Relaxed structures: Hg3SeTe2

The Se and Te atoms of Hg3SeTe2 were arranged in different patterns on the sites that they share. All patterns used one cell of 12 atoms with 6 of these sites, and the atoms and the lattice relaxed.

Hg3SeTe2 (I-4m2), relaxed in WC (SIESTA):
{"group": "I-4m2", "cell": {"a": 4.572, "c": 19.293}, "sites": [["Hg", "2a", 0, 0, 0], ["Hg", "4e", 0, 0, 0.326], ["Se", "2d", 0, 0.5, 0.75], ["Te", "4f", 0, 0.5, 0.0871]]}

Hg3SeTe2 (C222), relaxed in r2SCAN (VASP):
{"group": "C222", "cell": {"a": 6.456, "b": 19.329, "c": 6.453}, "sites": [["Hg", "4k", 0.25, 0.25, 0.728], ["Hg", "8l", 0.2438, 0.0869, 0.254], ["Se", "4h", 0, 0.1673, 0.5], ["Te", "2a", 0, 0, 0], ["Te", "2c", 0, 0.5, 0.5], ["Te", "4g", 0, 0.33, 0]]}

Hg3SeTe2 (C222), relaxed in PBEsol (VASP):
{"group": "C222", "cell": {"a": 6.401, "b": 19.149, "c": 6.399}, "sites": [["Hg", "4k", 0.25, 0.25, 0.7294], ["Hg", "8l", 0.2432, 0.0869, 0.2547], ["Se", "4h", 0, 0.1675, 0.5], ["Te", "2a", 0, 0, 0], ["Te", "2c", 0, 0.5, 0.5], ["Te", "4g", 0, 0.3303, 0]]}

Hg3SeTe2 (C222), relaxed in WC (SIESTA):
{"group": "C222", "cell": {"a": 6.458, "b": 19.339, "c": 6.457}, "sites": [["Hg", "4k", 0.25, 0.25, 0.7278], ["Hg", "8l", 0.2431, 0.087, 0.2548], ["Se", "4h", 0, 0.1674, 0.5], ["Te", "2a", 0, 0, 0], ["Te", "2c", 0, 0.5, 0.5], ["Te", "4g", 0, 0.3301, 0]]}

Hg3SeTe2 (C2221), relaxed in r2SCAN (VASP):
{"group": "C222_1", "cell": {"a": 6.448, "b": 19.288, "c": 6.465}, "sites": [["Hg", "4a", 0.2459, 0, 0], ["Hg", "8c", 0.2378, 0.1632, 0.4791], ["Se", "4b", 0, 0.0786, 0.25], ["Te", "4b", 0, 0.2481, 0.75], ["Te", "4b", 0, 0.4152, 0.25]]}

Hg3SeTe2 (C2221), relaxed in PBEsol (VASP):
{"group": "C222_1", "cell": {"a": 6.393, "b": 19.12, "c": 6.409}, "sites": [["Hg", "4a", 0.2417, 0, 0], ["Hg", "8c", 0.2401, 0.1632, 0.4814], ["Se", "4b", 0, 0.0794, 0.25], ["Te", "4b", 0, 0.2479, 0.75], ["Te", "4b", 0, 0.416, 0.25]]}

Hg3SeTe2 (C2221), relaxed in WC (SIESTA):
{"group": "C222_1", "cell": {"a": 6.449, "b": 19.324, "c": 6.462}, "sites": [["Hg", "4a", 0.2427, 0, 0], ["Hg", "8c", 0.2386, 0.1631, 0.4802], ["Se", "4b", 0, 0.0788, 0.25], ["Te", "4b", 0, 0.248, 0.75], ["Te", "4b", 0, 0.4156, 0.25]]}
